Relaxed structures: Cd

In pure Cd, every Cd atom was replaced by Mg or Zn. Each began in the structure of Cd, and the atoms and the lattice relaxed within its symmetry.

Cd (P63/mmc), relaxed in revPBE+D3(BJ) (VASP):
{"group": "P6_3/mmc", "cell": {"a": 2.965, "c": 5.498}, "sites": [["Cd", "2c", "1/3", "2/3", 0.25]]}

Zn (P63/mmc), relaxed in revPBE+D3(BJ) (VASP):
{"group": "P6_3/mmc", "cell": {"a": 2.587, "c": 4.831}, "sites": [["Zn", "2c", "1/3", "2/3", 0.25]]}

Zn (P63/mmc), relaxed in PBE (SIESTA):
{"group": "P6_3/mmc", "cell": {"a": 2.622, "c": 4.82}, "sites": [["Zn", "2c", "1/3", "2/3", 0.25]]}
